Relaxed structures: Zr3Ti2C5

One point defect at a time was put into Zr3Ti2C5: C vacancy (site 1 of 3); Zr vacancy (site 1 of 2). The perfect cell has 30 atoms. Its lattice was held, and the atoms relaxed.

Zr3Ti2C5 (C2/m), relaxed in PBE (VASP):
{"group": "C2/m", "cell": {"a": 10.218, "b": 4.588, "c": 7.219, "beta": 134.91}, "sites": [["C", "2d", 0, 0.5, 0.5], ["C", "4i", 0.095, 0, 0.2859], ["C", "4i", 0.2023, 0.5, 0.0947], ["Ti", "4i", 0.1997, 0, 0.0978], ["Zr", "2c", 0, 0, 0.5], ["Zr", "4i", 0.099, 0.5, 0.2972]]}

A neutral C vacancy (site 1 of 3) in Zr3Ti2C5 (C2/m), 30-atom cell, relaxed in PBE (VASP):
29
Lattice="-5.1063 0 5.1031 5.1185 0 5.1153 0.0061 6.8823 5.1092" pbc="T T T"
Ti 0.547 0 1.411
Ti -0.502 2.477 3.57
C -3.65 0 4.635
Zr 1.562 0 4.624
C 1.445 2.285 4.621
C 3.624 0 5.589
C -1.445 2.285 5.585
Zr 3.602 2.283 5.648
Zr -1.51 4.599 5.642
Zr -1.522 0 5.679
Ti 0.499 2.283 6.62
C 0.521 0 6.707
C -4.629 2.264 6.702
C 0.483 4.618 6.708
C -2.542 0 7.64
Zr 2.524 0 7.66
Zr -2.575 2.284 7.67
C 2.595 2.285 7.684
C -2.518 4.597 7.678
Zr 2.537 4.599 7.676
C -0.477 2.316 8.637
C 4.635 4.566 8.643
Ti -0.499 0 8.674
Ti -0.496 4.405 8.679
Zr 1.558 2.291 9.71
Zr -3.554 4.592 9.703
C 1.451 4.597 9.73
C -1.439 4.597 10.694
Ti 0.505 4.6 11.729

A neutral Zr vacancy (site 1 of 2) in Zr3Ti2C5 (C2/m), 30-atom cell, relaxed in PBE (VASP):
29
Lattice="-5.1063 0 5.1031 5.1185 0 5.1153 0.0061 6.8823 5.1092" pbc="T T T"
Ti 0.538 0 1.515
Zr -2.521 0 2.613
C 2.504 0 2.616
C -0.452 0 3.44
Ti -0.494 2.296 3.589
C -3.758 0 4.576
C 1.447 2.289 4.626
Zr 1.432 0 4.651
C 3.629 0 5.612
Zr 3.601 2.284 5.62
C -1.422 2.363 5.589
Zr -1.512 4.598 5.614
Ti 0.486 2.291 6.641
C 0.517 0 6.743
C -4.597 2.274 6.671
C 0.516 4.608 6.678
Zr -2.527 2.264 7.633
Zr 2.585 4.618 7.64
C 2.594 2.287 7.693
C -2.518 4.595 7.686
Ti -0.527 0 8.638
C -0.472 2.278 8.617
C 4.641 4.604 8.623
Ti -0.488 4.587 8.698
Zr 1.567 2.269 9.722
Zr -3.546 4.613 9.716
C 1.453 4.594 9.735
C -1.416 4.52 10.699
Ti 0.492 4.591 11.75
